Relaxed structures: HfMoN2

Biaxial strain was applied to HfMoN2 in the (0001) plane. Positive strain is tensile. The atoms and the rest of the lattice relaxed, so that the only stress is the imposed one.

HfMoN2 (P-3m1), +1.5% biaxial strain in the (0001) plane, relaxed in PBE (Quantum ESPRESSO):
{"group": "P-3m1", "cell": {"a": 3.006, "c": 5.752}, "sites": [["Hf", "1b", 0, 0, 0.5], ["Mo", "1a", 0, 0, 0], ["N", "2d", "1/3", "2/3", 0.755]]}

HfMoN2 (P-3m1), +3% biaxial strain in the (0001) plane, relaxed in PBE (Quantum ESPRESSO):
{"group": "P-3m1", "cell": {"a": 3.05, "c": 5.704}, "sites": [["Hf", "1b", 0, 0, 0.5], ["Mo", "1a", 0, 0, 0], ["N", "2d", "1/3", "2/3", 0.7534]]}

HfMoN2 (P-3m1), +3% biaxial strain in the (0001) plane, other dimensions held, relaxed in PBE (Quantum ESPRESSO):
{"group": "P-3m1", "cell": {"a": 3.05, "c": 5.798}, "sites": [["Hf", "1b", 0, 0, 0.5], ["Mo", "1a", 0, 0, 0], ["N", "2d", "1/3", "2/3", 0.7539]]}
